Relaxed structures: InAlPAs

One point defect at a time was put into InAlPAs: In vacancy; Al interstitial. The perfect cell has 32 atoms. Its lattice was held, and the atoms relaxed.

InAlPAs (Pmm2), relaxed in LDA (GPAW):
{"group": "Pmm2", "cell": {"a": 4.033, "b": 4.057, "c": 5.711}, "sites": [["Al", "1a", 0, 0, 0.0079], ["As", "1b", 0, 0.5, 0.7709], ["In", "1d", 0.5, 0.5, 0.4912], ["P", "1c", 0.5, 0, 0.2299]]}

A neutral In vacancy in InAlPAs (Pmm2), 32-atom cell, spin-polarized, relaxed in LDA (GPAW):
{"group": "Fmm2", "cell": {"a": 16.132, "b": 16.228, "c": 11.422}, "sites": [["Al", "16e", 0.1209, 0.1226, 0.2423], ["Al", "16e", 0.1226, 0.1242, 0.7483], ["As", "8d", 0.092, 0, 0.3669], ["As", "8d", 0.1348, 0, 0.87], ["As", "16e", 0.1243, 0.2471, 0.3641], ["In", "4a", 0, 0, 0.0002], ["In", "8b", 0.25, 0.25, 0.0058], ["In", "8c", 0, 0.2364, 0.5068], ["In", "8d", 0.2309, 0, 0.5046], ["P", "8c", 0, 0.11, 0.6354], ["P", "8c", 0, 0.1301, 0.1244], ["P", "16e", 0.2485, 0.1238, 0.6373]]}

A neutral Al interstitial in InAlPAs (Pmm2), 32-atom cell, relaxed in LDA (GPAW):
{"group": "Fmm2", "cell": {"a": 16.132, "b": 16.228, "c": 11.422}, "sites": [["Al", "4a", 0, 0, 0.2546], ["Al", "4a", 0, 0, 0.4934], ["Al", "4a", 0, 0, 0.9936], ["Al", "8b", 0.25, 0.25, 0.496], ["Al", "8c", 0, 0.2464, 0.4913], ["Al", "8d", 0.243, 0, 0.997], ["As", "8c", 0, 0.1241, 0.6122], ["As", "8c", 0, 0.128, 0.1152], ["As", "16e", 0.2488, 0.125, 0.613], ["In", "16e", 0.1241, 0.1241, 0.7532], ["In", "16e", 0.131, 0.1292, 0.2577], ["P", "8d", 0.1221, 0, 0.8836], ["P", "8d", 0.1313, 0, 0.3884], ["P", "16e", 0.1256, 0.2473, 0.8862]]}
